Relaxed structures: Hf3TaSe8

Sheets with different numbers of (100) layers were taken from layered Hf3TaSe8, stacked as in the bulk. Indices refer to the conventional cell of the ordered crystal (C2/m). On the hexagonal axes of the simpler crystal in which Hf and Ta aren't told apart, (100) is of the type {0001}. Each sheet stands free in vacuum, and its atoms and in-plane lattice relaxed.

A sheet of Hf3TaSe8 (C2/m), 1 layer, relaxed in PBE+D3(BJ) (VASP):
12
Lattice="3.6497 0 0 0 12.6575 0 0 0 16.2353" pbc="T T F"
Se 0 1.074 6.502
Se 1.825 4.282 6.501
Se 0 7.319 6.522
Se 1.825 10.519 6.503
Hf 1.825 0 8.118
Hf 0 3.193 8.117
Ta 1.825 6.329 8.118
Hf 0 9.465 8.119
Se 1.825 2.138 9.732
Se 0 5.338 9.713
Se 1.825 8.375 9.734
Se 0 11.583 9.733

A sheet of Hf3TaSe8 (C2/m), 2 layers, relaxed in PBE+D3(BJ) (VASP):
24
Lattice="3.6418 0 0 0 12.6312 0 0 0 22.3208" pbc="T T F"
Se 0 1.08 6.479
Se 1.821 4.285 6.498
Se 0 7.297 6.524
Se 1.821 10.489 6.485
Hf 0 3.191 8.105
Ta 1.821 6.32 8.14
Hf 0 9.44 8.107
Hf 1.821 12.629 8.091
Se 1.821 2.124 9.714
Se 0 5.315 9.725
Se 1.821 8.365 9.733
Se 0 11.564 9.709
Se 0 1.104 12.588
Se 1.821 4.154 12.596
Se 0 7.345 12.607
Se 1.821 10.536 12.612
Hf 1.821 0.029 14.213
Ta 0 3.149 14.181
Hf 1.821 6.278 14.216
Hf 0 9.471 14.23
Se 1.821 2.172 15.796
Se 0 5.184 15.823
Se 1.821 8.389 15.841
Se 0 11.611 15.836
